YHfZr2 (P3m1)

The starting structure is that of HfZr (P-6m2), with 1/2 of the Hf replaced by Y in one ordered arrangement.

The DFT code relaxed the cell in PBE, with the DFT code's soft PAW datasets, plane waves to 420 eV, Gaussian smearing of 0.1 eV. That geometry also served for r2SCAN. A copy was also relaxed with the machine-learned potential MACE-MPA-0.

Computing times, on virtual CPUs of a shared Intel Xeon (Granite Rapids) server
Method | k-points | One run
PBE | 10×10×1 | 2 min on 1 CPU
r2SCAN | 10×10×1 | 79 s on 1 CPU
MACE-MPA-0 | n/a | under 1 s on 1 CPU
One run is the wall time to compute the 12-atom cell from scratch, at fixed geometry with those k-points, plus any analysis of its bands, orbitals and charges, which differs between methods.

The density of states is a broadened average over interpolated bands, and can be 20% or more from the value at the Fermi level itself.

{"space_group": "P3m1 (No. 156)", "abc_angstrom": [3.306, 3.306, 31.626], "angles": [90, 90, 120], "sites": [["Y", "1b", 0.3333, 0.6667, 0.5862], ["Y", "1b", 0.3333, 0.6667, 0.2518], ["Y", "1b", 0.3333, 0.6667, 0.0787], ["Zr", "1a", 0, 0, 0.9896], ["Zr", "1a", 0, 0, 0.8319], ["Zr", "1a", 0, 0, 0.6744], ["Zr", "1a", 0, 0, 0.4979], ["Zr", "1a", 0, 0, 0.3409], ["Zr", "1a", 0, 0, 0.1653], ["Hf", "1b", 0.3333, 0.6667, 0.9117], ["Hf", "1b", 0.3333, 0.6667, 0.7524], ["Hf", "1b", 0.3333, 0.6667, 0.4193]]}

At 0 K, MACE-MPA-0 finds no imaginary vibration in a supercell of 48 atoms. In PBE it is unstable against its elements.

Property | PBE | MACE-MPA-0 | r2SCAN
Formation energy (eV/atom) | 0.068 | 0.065 | n/a
Volume per atom (Å³) | 24.94 | 24.90 | n/a
Bulk modulus (GPa) | n/a | 84 | n/a
Density of states within 0.4 eV of E_F (states/eV per atom) | 1.14 | n/a | 1.00

It has no band gap in PBE, and the states at the Fermi level are mainly Zr d and Y d.